Relaxed structures: Mo2S3Se

In Mo2S3Se, every Mo atom was replaced by Hf, W or Re. Each began in the structure of Mo2S3Se, and the atoms and the lattice relaxed within its symmetry.

Mo2S3Se (Cm), relaxed in LDA (VASP):
{"group": "Cm", "cell": {"a": 12.322, "b": 3.161, "c": 5.471, "beta": 98.39}, "sites": [["Mo", "2a", 0.4969, 0, 0.5016], ["Mo", "2a", 0.4975, 0.5, 0.9966], ["S", "2a", 0.1237, 0, 0.7069], ["S", "2a", 0.3698, 0.5, 0.6245], ["S", "2a", 0.3726, 0, 0.1241], ["Se", "2a", 0.1375, 0.5, 0.2124]]}

Mo2S3Se (Cm), relaxed in vdW-DF-cx (SIESTA):
{"group": "Cm", "cell": {"a": 12.495, "b": 3.198, "c": 5.531, "beta": 98.33}, "sites": [["Mo", "2a", 0.4967, 0, 0.502], ["Mo", "2a", 0.4973, 0.5, 0.9961], ["S", "2a", 0.1234, 0, 0.7067], ["S", "2a", 0.3696, 0.5, 0.6248], ["S", "2a", 0.3727, 0, 0.1241], ["Se", "2a", 0.1382, 0.5, 0.2123]]}

Hf2S3Se (Cm), relaxed in PBE+D3(BJ) (GPAW):
{"group": "Cm", "cell": {"a": 12.431, "b": 3.537, "c": 6.125, "beta": 99.68}, "sites": [["Hf", "2a", 0.0035, 0.5, 0.5042], ["Hf", "2a", 0.4894, 0.5, 0.9939], ["S", "2a", 0.1267, 0, 0.713], ["S", "2a", 0.371, 0.5, 0.6195], ["S", "2a", 0.3711, 0, 0.1284], ["Se", "2a", 0.1364, 0.5, 0.207]]}

Hf2S3Se (Cm), relaxed in vdW-DF-cx (SIESTA):
{"group": "Cm", "cell": {"a": 12.424, "b": 3.529, "c": 6.11, "beta": 99.71}, "sites": [["Hf", "2a", 0.0127, 0, 0.0071], ["Hf", "2a", 0.4946, 0, 0.4947], ["S", "2a", 0.1288, 0, 0.3811], ["S", "2a", 0.1296, 0.5, 0.8712], ["S", "2a", 0.3726, 0.5, 0.286], ["Se", "2a", 0.3637, 0, 0.794]]}

W2S3Se (Cm), relaxed in vdW-DF-cx (SIESTA):
{"group": "Cm", "cell": {"a": 12.53, "b": 3.202, "c": 5.536, "beta": 98.3}, "sites": [["S", "2a", 0.1275, 0.5, 0.8758], ["S", "2a", 0.1306, 0, 0.3752], ["S", "2a", 0.3764, 0.5, 0.2933], ["Se", "2a", 0.3616, 0, 0.7878], ["W", "2a", 0.0027, 0, 0.0038], ["W", "2a", 0.0032, 0.5, 0.4981]]}

Re2S3Se (Cm), unstable to distortion according to a learned potential, relaxed in LDA (VASP):
{"group": "Cm", "cell": {"a": 12.524, "b": 3.022, "c": 5.718, "beta": 99.5}, "sites": [["Re", "2a", 0.0029, 0.5, 0.4659], ["Re", "2a", 0.004, 0, 0.0516], ["S", "2a", 0.112, 0.5, 0.8623], ["S", "2a", 0.1394, 0, 0.3906], ["S", "2a", 0.3661, 0.5, 0.2857], ["Se", "2a", 0.3776, 0, 0.7778]]}

Re2S3Se (Cm), unstable to distortion according to a learned potential, relaxed in vdW-DF-cx (SIESTA):
{"group": "Cm", "cell": {"a": 12.539, "b": 3.062, "c": 5.722, "beta": 99.26}, "sites": [["Re", "2a", 0.0032, 0.5, 0.4661], ["Re", "2a", 0.0044, 0, 0.0511], ["S", "2a", 0.1148, 0.5, 0.8635], ["S", "2a", 0.1408, 0, 0.3896], ["S", "2a", 0.3652, 0.5, 0.2854], ["Se", "2a", 0.3737, 0, 0.7783]]}

Hf2S3Se (Cm), held on the lattice of Mo2S3Se, relaxed in PBE+D3(BJ) (GPAW):
{"group": "Cm", "cell": {"a": 12.287, "b": 3.183, "c": 5.509, "beta": 98.47}, "sites": [["Hf", "2a", 0.0099, 0, 0.0064], ["Hf", "2a", 0.4989, 0, 0.4994], ["S", "2a", 0.139, 0, 0.3821], ["S", "2a", 0.1393, 0.5, 0.876], ["S", "2a", 0.365, 0.5, 0.2845], ["Se", "2a", 0.3499, 0, 0.7856]]}

Hf2S3Se (Cm), held on the lattice of Mo2S3Se, relaxed in vdW-DF-cx (SIESTA):
{"group": "Cm", "cell": {"a": 12.494, "b": 3.198, "c": 5.531, "beta": 98.32}, "sites": [["Hf", "2a", 0.0116, 0, 0.007], ["Hf", "2a", 0.4972, 0, 0.4983], ["S", "2a", 0.1362, 0, 0.3819], ["S", "2a", 0.1369, 0.5, 0.8742], ["S", "2a", 0.3675, 0.5, 0.2847], ["Se", "2a", 0.3526, 0, 0.7878]]}
